Relaxed structures: ZrSiC2

In ZrSiC2, one Zr atom in 8 (site 1 of 2) was replaced by Sc or Hf. All runs used one cell of 32 atoms, in which the atoms and the lattice relaxed.

ZrSiC2 (P3m1), relaxed in r2SCAN (VASP):
{"group": "P3m1", "cell": {"a": 3.334, "c": 11.094}, "sites": [["C", "1a", 0, 0, 0.2189], ["C", "1b", "1/3", "2/3", 0.7792], ["C", "1c", "2/3", "1/3", 0.0006], ["C", "1c", "2/3", "1/3", 0.4968], ["Si", "1a", 0, 0, 0.0524], ["Si", "1c", "2/3", "1/3", 0.8278], ["Zr", "1b", "1/3", "2/3", 0.5752], ["Zr", "1c", "2/3", "1/3", 0.2972]]}

Sc substituting for Zr (site 1 of 2) in ZrSiC2 (P3m1), 1 in 8, relaxed in r2SCAN (VASP):
{"group": "P3m1", "cell": {"a": 6.644, "c": 11.115}, "sites": [["C", "1a", 0, 0, 0.2188], ["C", "1b", "1/3", "2/3", 0.5052], ["C", "1b", "1/3", "2/3", 0.9996], ["C", "1c", "2/3", "1/3", 0.7813], ["C", "3d", 0.0001, 0.5001, 0.2199], ["C", "3d", 0.1665, 0.333, 0.782], ["C", "3d", 0.3339, 0.1669, 0.9994], ["C", "3d", 0.3363, 0.1681, 0.5045], ["Sc", "1a", 0, 0, 0.4234], ["Si", "1b", "1/3", "2/3", 0.1723], ["Si", "1c", "2/3", "1/3", 0.9476], ["Si", "3d", 0.1667, 0.3334, 0.9483], ["Si", "3d", 0.331, 0.1655, 0.1726], ["Zr", "1b", "1/3", "2/3", 0.7022], ["Zr", "3d", 0.333, 0.1665, 0.7007], ["Zr", "3d", 0.5006, 0.0013, 0.4251]]}

Sc substituting for Zr (site 1 of 2) in ZrSiC2 (P3m1), 1 in 8, relaxed in PBEsol (VASP):
{"group": "P3m1", "cell": {"a": 6.61, "c": 11.075}, "sites": [["C", "1a", 0, 0, 0.2191], ["C", "1b", "1/3", "2/3", 0.5049], ["C", "1b", "1/3", "2/3", 0.9997], ["C", "1c", "2/3", "1/3", 0.7811], ["C", "3d", 0.1665, 0.3329, 0.7817], ["C", "3d", 0.3339, 0.1669, 0.9995], ["C", "3d", 0.3354, 0.1677, 0.5038], ["C", "3d", 0.5, 0, 0.2203], ["Sc", "1a", 0, 0, 0.423], ["Si", "1b", "1/3", "2/3", 0.1735], ["Si", "1c", "2/3", "1/3", 0.9483], ["Si", "3d", 0.1666, 0.3333, 0.9489], ["Si", "3d", 0.3313, 0.1656, 0.1737], ["Zr", "1b", "1/3", "2/3", 0.701], ["Zr", "3d", 0.3331, 0.1665, 0.6995], ["Zr", "3d", 0.5006, 0.0011, 0.425]]}

Hf substituting for Zr (site 1 of 2) in ZrSiC2 (P3m1), 1 in 8, relaxed in r2SCAN (VASP):
{"group": "P3m1", "cell": {"a": 6.665, "c": 11.077}, "sites": [["C", "1a", 0, 0, 0.2231], ["C", "1b", "1/3", "2/3", 0.5041], ["C", "1b", "1/3", "2/3", 0.9991], ["C", "1c", "2/3", "1/3", 0.7808], ["C", "3d", 0.0001, 0.5, 0.2209], ["C", "3d", 0.1663, 0.3326, 0.7809], ["C", "3d", 0.3313, 0.1656, 0.502], ["C", "3d", 0.333, 0.1665, 0.9997], ["Hf", "1a", 0, 0, 0.425], ["Si", "1b", "1/3", "2/3", 0.1722], ["Si", "1c", "2/3", "1/3", 0.9477], ["Si", "3d", 0.1665, 0.333, 0.9476], ["Si", "3d", 0.3332, 0.1666, 0.1727], ["Zr", "1b", "1/3", "2/3", 0.7035], ["Zr", "3d", 0.0004, 0.5002, 0.4249], ["Zr", "3d", 0.3332, 0.1666, 0.7021]]}

Hf substituting for Zr (site 1 of 2) in ZrSiC2 (P3m1), 1 in 8, relaxed in PBEsol (VASP):
{"group": "P3m1", "cell": {"a": 6.63, "c": 11.043}, "sites": [["C", "1a", 0, 0, 0.223], ["C", "1b", "1/3", "2/3", 0.5039], ["C", "1b", "1/3", "2/3", 0.9992], ["C", "1c", "2/3", "1/3", 0.7806], ["C", "3d", 0.0001, 0.5001, 0.2212], ["C", "3d", 0.1663, 0.3325, 0.7807], ["C", "3d", 0.3317, 0.1658, 0.5017], ["C", "3d", 0.3331, 0.1666, 0.9998], ["Hf", "1a", 0, 0, 0.4246], ["Si", "1b", "1/3", "2/3", 0.1733], ["Si", "1c", "2/3", "1/3", 0.9483], ["Si", "3d", 0.1665, 0.333, 0.9482], ["Si", "3d", 0.3332, 0.1666, 0.1738], ["Zr", "1b", "1/3", "2/3", 0.7022], ["Zr", "3d", 0.0005, 0.5002, 0.4248], ["Zr", "3d", 0.3332, 0.1666, 0.7008]]}
